Relaxed structures: Cr2MoVO6

One point defect at a time was put into Cr2MoVO6: V vacancy; Cr vacancy (site 1 of 2); V-on-Cr antisite (site 1 of 2). The perfect cell has 40 atoms. Its lattice was held, and the atoms relaxed.

A neutral V vacancy in Cr2MoVO6 (R3), 40-atom cell, spin-polarized, relaxed in PBEsol:
{"group": "R3", "cell": {"a": 9.42, "c": 14.778}, "sites": [["Cr", "3a", 0, 0, 0.0169], ["Cr", "3a", 0, 0, 0.5091], ["Cr", "9b", 0.0095, 0.5027, 0.5091], ["Cr", "9b", 0.1734, 0.8252, 0.3379], ["Mo", "3a", 0, 0, 0.1919], ["Mo", "9b", 0.1689, 0.3492, 0.5195], ["O", "9b", 0.0036, 0.3297, 0.7584], ["O", "9b", 0.0044, 0.6613, 0.6007], ["O", "9b", 0.0088, 0.1661, 0.937], ["O", "9b", 0.0126, 0.8343, 0.4301], ["O", "9b", 0.1599, 0.4896, 0.9351], ["O", "9b", 0.1663, 0.6706, 0.4309], ["O", "9b", 0.1664, 0.6676, 0.7691], ["O", "9b", 0.1698, 0.4954, 0.2516], ["V", "9b", 0.0015, 0.5049, 0.6908]]}

A neutral Cr vacancy (site 1 of 2) in Cr2MoVO6 (R3), 40-atom cell, spin-polarized, relaxed in PBEsol:
{"group": "R3", "cell": {"a": 9.42, "c": 14.778}, "sites": [["Cr", "3a", 0, 0, 0.5009], ["Cr", "9b", 0.0012, 0.5038, 0.5107], ["Cr", "9b", 0.1666, 0.3387, 0.3393], ["Mo", "3a", 0, 0, 0.1845], ["Mo", "9b", 0.1771, 0.3558, 0.5211], ["O", "9b", 0.0013, 0.1624, 0.591], ["O", "9b", 0.0016, 0.3281, 0.7618], ["O", "9b", 0.0024, 0.8383, 0.7604], ["O", "9b", 0.0055, 0.6712, 0.9351], ["O", "9b", 0.0085, 0.8314, 0.1056], ["O", "9b", 0.0105, 0.177, 0.9356], ["O", "9b", 0.0114, 0.8335, 0.4286], ["O", "9b", 0.1632, 0.4902, 0.9336], ["V", "3a", 0, 0, 0.6795], ["V", "9b", 0.0121, 0.5079, 0.6906]]}

A neutral V-on-Cr antisite (site 1 of 2) in Cr2MoVO6 (R3), 40-atom cell, spin-polarized, relaxed in PBEsol:
{"group": "R3", "cell": {"a": 9.42, "c": 14.778}, "sites": [["Cr", "3a", 0, 0, 0.5092], ["Cr", "9b", 0.0001, 0.5002, 0.5089], ["Cr", "9b", 0.0006, 0.5007, 0.0096], ["Mo", "3a", 0, 0, 0.186], ["Mo", "9b", 0.002, 0.5006, 0.1864], ["O", "9b", 0.0003, 0.3342, 0.4292], ["O", "9b", 0.0013, 0.8317, 0.0972], ["O", "9b", 0.0065, 0.1704, 0.9322], ["O", "9b", 0.0067, 0.6695, 0.9328], ["O", "9b", 0.1624, 0.493, 0.9325], ["O", "9b", 0.1648, 0.006, 0.5994], ["O", "9b", 0.1662, 0.6671, 0.4298], ["O", "9b", 0.1663, 0.1655, 0.4293], ["V", "3a", 0, 0, 0.0101], ["V", "3a", 0, 0, 0.6875], ["V", "9b", 0.0001, 0.5, 0.6869]]}
